Relaxed structures: LaS

Hydrostatic pressure was applied to LaS. The atoms and the lattice relaxed at each pressure.

LaS (Fm-3m), relaxed in r2SCAN+D4 (VASP):
{"group": "Fm-3m", "cell": {"a": 5.864}, "sites": [["La", "4a", 0, 0, 0], ["S", "4b", 0, 0, 0.5]]}

LaS (Fm-3m), at 1 GPa, relaxed in PBE (GPAW):
{"group": "Fm-3m", "cell": {"a": 5.858}, "sites": [["La", "4a", 0, 0, 0], ["S", "4b", 0, 0, 0.5]]}

LaS (Fm-3m), at 1 GPa, relaxed in r2SCAN+D4 (VASP):
{"group": "Fm-3m", "cell": {"a": 5.843}, "sites": [["La", "4a", 0, 0, 0], ["S", "4b", 0, 0, 0.5]]}

LaS (Fm-3m), at 2 GPa, relaxed in PBE (GPAW):
{"group": "Fm-3m", "cell": {"a": 5.836}, "sites": [["La", "4a", 0, 0, 0], ["S", "4b", 0, 0, 0.5]]}

LaS (Fm-3m), at 2 GPa, relaxed in r2SCAN+D4 (VASP):
{"group": "Fm-3m", "cell": {"a": 5.822}, "sites": [["La", "4a", 0, 0, 0], ["S", "4b", 0, 0, 0.5]]}

LaS (Fm-3m), at 3 GPa, relaxed in PBE (GPAW):
{"group": "Fm-3m", "cell": {"a": 5.815}, "sites": [["La", "4a", 0, 0, 0], ["S", "4b", 0, 0, 0.5]]}

LaS (Fm-3m), at 3 GPa, relaxed in r2SCAN+D4 (VASP):
{"group": "Fm-3m", "cell": {"a": 5.802}, "sites": [["La", "4a", 0, 0, 0], ["S", "4b", 0, 0, 0.5]]}
